Computed properties of La4AgAuGe4 (Cm)

This crystal was derived from La2AgSi2 (C2/m) by replacing 50% of the Ag by Au in an ordered pattern, then replacing Si by Ge.

Method
PBEsol: plane-wave DFT (VASP), gave the structure
PET-OMAD-S: machine-learned potential, relaxed for itself

Computing times, on virtual CPUs of a shared Intel Xeon server
Method | k-points | One run
PBEsol (VASP) | 8×8×3 | 2.8 min on 12 CPUs
PET-OMAD-S | n/a | under 1 s on 1 CPU
One run is the wall time to compute the 10-atom cell from scratch, at fixed geometry with those k-points, plus any analysis of its bands, orbitals and charges, which differs between methods.

The density of states is a broadened average over interpolated bands, and can be 20% or more from the value at the Fermi level itself.

Structure
The crystal is monoclinic (Cm). Its primitive cell in extended XYZ format, in Å:
10
Lattice="5.5425 -2.2485 -0.0431 5.5425 2.2485 -0.0431 -5.5398 0 9.7418" pbc="T T T"
Ge -4.613 0 8.916
Ge 10.09 0 0.683
Ge 2.018 0 3.742
Ge 3.537 0 5.924
Au 3.756 0 1.738
Ag 1.823 0 7.954
La -1.146 0 3.954
La 6.706 0 5.693
La -1.433 0 8.229
La 6.987 0 1.444

Properties
Method | Formation energy (eV/atom) | Volume per atom (Å³) | Bulk modulus (GPa) | Density of states at E_F (states/eV per atom)
PBEsol | −0.784 | 24.17 | n/a | 0.71
PET-OMAD-S | −0.836 | 24.25 | 64 | n/a

It has no band gap in PBEsol. PBEsol in the program GPAW has no result, as it didn't converge within the allowed steps.

Stability
At 0 K, PET-OMAD-S finds no imaginary vibration in a supercell of 40 atoms.